Relaxed structures: MgZn2S2Te

In MgZn2S2Te, every Mg atom was replaced by Be, Ca or Cd. Each began in the structure of MgZn2S2Te, and the atoms and the lattice relaxed within its symmetry.

BeZn2S2Te (Imm2), relaxed in PBE (VASP):
{"group": "Imm2", "cell": {"a": 3.875, "b": 3.919, "c": 16.583}, "sites": [["Be", "2b", 0, 0.5, 0.0144], ["S", "2a", 0, 0, 0.243], ["S", "2a", 0, 0, 0.5798], ["Te", "2a", 0, 0, 0.9282], ["Zn", "2b", 0, 0.5, 0.3234], ["Zn", "2b", 0, 0.5, 0.6612]]}

CdZn2S2Te (Imm2), held on the lattice of MgZn2S2Te, relaxed in PBE (VASP):
{"group": "Imm2", "cell": {"a": 4.069, "b": 4.118, "c": 17.322}, "sites": [["Cd", "2b", 0, 0.5, 0.9852], ["S", "2a", 0, 0, 0.2581], ["S", "2a", 0, 0, 0.8988], ["Te", "2a", 0, 0, 0.5941], ["Zn", "2b", 0, 0.5, 0.3281], ["Zn", "2b", 0, 0.5, 0.6857]]}
